Computed properties of TiHfNiAu (P4mm)

TiHfNiAu was modelled from TiTaNiAu (P4mm) by replacing Ta by Hf.

We optimised the atoms and lattice with plane-wave r2SCAN in our DFT code, keeping the symmetry. For comparison we relaxed it with PBEsol (our DFT code).

Computing times, on virtual CPUs of a shared AMD EPYC server
Method | k-points | One run
r2SCAN (our DFT code) | 11×11×6 | 58 s on 1 CPU
PBEsol (our DFT code) | 11×11×6 | 28 s on 1 CPU
r2SCAN-L (VASP) | 11×11×6 | not given
LAK (VASP) | 11×11×6 | not given
HSE06 (our DFT code) | 9×9×5 | 47 s on 4 CPUs
PBEsol+DMFT (w2dynamics) | 18×18×10 | not given
One run is the wall time to compute the 4-atom cell from scratch, at fixed geometry with those k-points, plus any analysis of its bands, orbitals and charges, which differs between methods. DMFT's k-points and times are for primitive cells, which can have fewer atoms, and one run covers its bands and all the iterations of its loop.

The properties listed below are for a state with no moment on Ni. The plasma energy is the unscreened one, from the bands' slopes on the Fermi surface, which was sampled on a fine grid of its own, and not on the k-mesh. It is not the plasmon's energy, which is shifted by transitions between bands. Among metals that have been measured, Drude fits to optical data mostly come within 10% of such values for simple and noble metals. They are up to about 40% lower for transition metals and their compounds, and lower still for strongly correlated ones. The mean over directions is a root mean square. Spin-orbit coupling can matter with Au and Hf: in tests on metals with 5d elements, it lowered the plasma energy by 5% typically and 17% at most. The resistivity is only the part that phonons cause in a perfect, ordered crystal, by the Boltzmann equation with harmonic phonons and no thermal expansion. In tests, half of 74 compounds measured 1.1 to 2 times r2SCAN's value, or 1.2 to 2.1 times PBEsol's, in part from their defects. A quarter measured more, carbides often several times as much, and a few about a third less than was computed. Spin-orbit coupling is left out, and can matter with Au or Hf: in tests with Ta, W, Re, Ir and Pt, leaving it out put the resistivity 4 to 36% low. The mean over directions is the inverse of the mean conductivity, and is near a polycrystal's value.

Method | Formation energy (eV/atom) | Volume per atom (Å³) | Resistivity from phonons at 300 K (mean over directions), in μΩ cm | Drude plasma energy (mean over directions), in eV
r2SCAN | −0.391 | 16.33 | 20.6 | 3.91
PBEsol | −0.410 | 15.96 | 18.2 | 3.93

It has no band gap in r2SCAN. It has none in HSE06 either. Dynamical mean-field theory (PBEsol+DMFT in w2dynamics; U = 8.5 eV and J = 0.93 eV on Ni d; U = 3.7 eV and J = 0.57 eV on Ti d) describes the paramagnet at 600 K. Such results depend on U and J. The paramagnet is a Fermi liquid. It has a mass enhancement of 1.2 and no large unscreened d moment.

At 0 K, r2SCAN finds no imaginary vibration in a supercell of 128 atoms.

Tetragonal, P4mm (No. 99), with a = 3.271 Å, c = 6.106 Å
Ti 1a (0, 0, 0.985)
Ni 1a (0, 0, 0.501)
Hf 1b (1/2, 1/2, 0.286)
Au 1b (1/2, 1/2, 0.752)